Relaxed structures: Cd3ZnS4

Shear strain was applied to Cd3ZnS4 between [001] and [110]. The strain is the decrease of the right angle between them, in hundredths of a radian. Only the atoms relaxed in the strained cells.

Cd3ZnS4 (P-43m), +1.5% shear strain between [001] and [110], relaxed in PBEsol:
{"group": "Cm", "cell": {"a": 8.068, "b": 8.067, "c": 5.705, "beta": 90.86}, "sites": [["Cd", "2a", 0.4988, 0, 0], ["Cd", "4b", 0.2485, 0.2504, 0.5], ["S", "2a", 0.2382, 0, 0.2373], ["S", "2a", 0.2645, 0.5, 0.2364], ["S", "4b", 0.0009, 0.2368, 0.7632], ["Zn", "2a", 0.4997, 0.5, 0]]}

Cd3ZnS4 (P-43m), +3% shear strain between [001] and [110], relaxed in PBEsol:
{"group": "Cm", "cell": {"a": 8.068, "b": 8.067, "c": 5.705, "beta": 91.72}, "sites": [["Cd", "2a", 0.0023, 0.5, 0.0001], ["Cd", "4b", 0.2531, 0.2493, 0.5001], ["S", "2a", 0.2342, 0, 0.764], ["S", "2a", 0.2604, 0.5, 0.7622], ["S", "4b", 0.4982, 0.2632, 0.2368], ["Zn", "2a", 0.0006, 0, 0]]}

Cd3ZnS4 (P-43m), +4.5% shear strain between [001] and [110], relaxed in PBEsol:
{"group": "Cm", "cell": {"a": 8.069, "b": 8.067, "c": 5.706, "beta": 92.58}, "sites": [["Cd", "2a", 0.0035, 0.5, 0.0001], ["Cd", "4b", 0.2547, 0.2488, 0.5003], ["S", "2a", 0.2327, 0, 0.7643], ["S", "2a", 0.259, 0.5, 0.7614], ["S", "4b", 0.4973, 0.2631, 0.2367], ["Zn", "2a", 0.0008, 0, 0.0002]]}
